Crystal record: YScCTe (P-6m2)

This crystal was built from YScCSe (P-6m2) by replacing Se by Te.

PBEsol: plane-wave DFT (our DFT code), gave the structure
HSE06: hybrid DFT (our DFT code), relaxed for itself
PET-OMAD-S: machine-learned potential, relaxed for itself

Computing times, on virtual CPUs of a shared AMD EPYC server
Method | k-points | One run
PBEsol (our DFT code) | 12×12×3 | 32 s on 1 CPU
r2SCAN (our DFT code) | 12×12×3 | 58 s on 1 CPU
MS1 (VASP) | 12×12×3 | not given
HSE06 (our DFT code) | 10×10×3 | 52 s on 6 CPUs
HISS (our DFT code) | 10×10×3 | 60 s on 6 CPUs
PET-OMAD-S | n/a | under 1 s on 1 CPU
One run is the wall time to compute the 8-atom cell from scratch, at fixed geometry with those k-points, plus any analysis of its bands, orbitals and charges, which differs between methods.

The formation energy's elemental references include diamond-cubic C. The resistivity is only the part that phonons cause in a perfect, ordered crystal, by the Boltzmann equation with harmonic phonons and no thermal expansion. In tests, half of 74 compounds measured 1.1 to 2 times r2SCAN's value, or 1.2 to 2.1 times PBEsol's, in part from their defects. A quarter measured more, carbides often several times as much, and a few about a third less than was computed. The mean over directions is the inverse of the mean conductivity, and is near a polycrystal's value. HSE06 tends to make a metal's bands too wide and its moments too large, so a GGA is often nearer to measurement. The density of states is a broadened average over interpolated bands, and can be 20% or more from the value at the Fermi level itself.

The crystal is hexagonal (P-6m2). Its primitive cell in extended XYZ format, in Å:
8
Lattice="3.6623 0 0 -1.8312 3.1717 0 0 0 13.4876" pbc="T T T"
C 1.831 1.057 3.198
C 1.831 1.057 10.289
Sc 0 2.114 2.033
Sc 0 2.114 11.455
Te 0 0 0
Te 0 2.114 6.744
Y 0 0 4.508
Y 0 0 8.98

Property | PBEsol | HSE06 | PET-OMAD-S
Formation energy (eV/atom) | −0.912 | −1.043 | −0.926
Volume per atom (Å³) | 19.58 | 20.15 | 19.59
Resistivity from phonons at 300 K (mean over directions), in μΩ cm | 57.3 | n/a | n/a
Bulk modulus (GPa) | 100 | 100 | 96
Density of states at E_F (states/eV per atom) | 0.27 | 0.11 | n/a
Shear modulus (GPa) | 58 | 63 | 65

It has no band gap in PBEsol, and the states at the Fermi level are mainly Sc d, Y d and Te p. It has none in HSE06 or HISS either.

At 0 K, PBEsol finds no imaginary vibration in a supercell of 256 atoms.